Tetragonal SrYPb4 from first principles

This crystal was built from SrYGa4 (I-4m2) by replacing Ga by Al, then replacing Al by Pb.

We optimised the atoms and lattice with plane-wave r2SCAN in our DFT code, keeping the symmetry. For comparison we relaxed it with the hybrid HSE06 (our DFT code), PBEsol (our DFT code) and the machine-learned potential PET-OMat-S.

Computing times, on virtual CPUs of a shared AMD EPYC server
Method | k-points | One run
r2SCAN (our DFT code) | 8×8×8 | 91 s on 1 CPU
r2SCAN (VASP) | 8×8×8 | not given
PBEsol (our DFT code) | 8×8×8 | 49 s on 1 CPU
r2SCAN+SOC (our DFT code) | 8×8×8 | 2.3 min on 2 CPUs
MS-B86bl (VASP) | 8×8×8 | not given
HISS (our DFT code) | 7×7×7 | 76 s on 8 CPUs
HSE06 (our DFT code) | 7×7×7 | 58 s on 8 CPUs
PET-OMat-S | n/a | under 1 s on 1 CPU
One run is the wall time to compute the 6-atom cell from scratch, at fixed geometry with those k-points, plus any analysis of its bands, orbitals and charges, which differs between methods.

The cell's proportions changed by 29% as it relaxed. A machine-learned potential finds that this structure, once disturbed, distorts and gains at least 129 meV per atom. HSE06 tends to make a metal's bands too wide and its moments too large, so a GGA is often nearer to measurement. The density of states is a broadened average over interpolated bands, and can be 20% or more from the value at the Fermi level itself.

data_SrYPb4
_symmetry_space_group_name_H-M 'I-4m2'
_symmetry_Int_Tables_number 119
_cell_length_a 4.435
_cell_length_b 4.435
_cell_length_c 20.361
_cell_angle_alpha 90
_cell_angle_beta 90
_cell_angle_gamma 90
loop_
_atom_site_label
_atom_site_fract_x
_atom_site_fract_y
_atom_site_fract_z
Pb1 0 0 0.4211
Pb2 0.5 0 0.1767
Sr1 0 0 0
Y1 0 0.5 0.25

At 0 K, r2SCAN finds a vibration that is very soft or unstable.

Formation energy (eV/atom): r2SCAN gives −0.320, HSE06 gives −0.256, PBEsol gives −0.221, PET-OMat-S gives −0.187
Volume per atom (Å³): r2SCAN gives 33.37, HSE06 gives 33.43, PBEsol gives 32.34, PET-OMat-S gives 34.28
Density of states at E_F (states/eV per atom): r2SCAN gives 0.51, HSE06 gives 0.56, PBEsol gives 0.62
Highest phonon at Γ (cm⁻¹): r2SCAN gives 127, HSE06 gives 126, PBEsol gives 129, PET-OMat-S gives 116

It has no band gap in r2SCAN, and the states at the Fermi level are mainly Pb p and Y d. It has none in HISS or HSE06 either.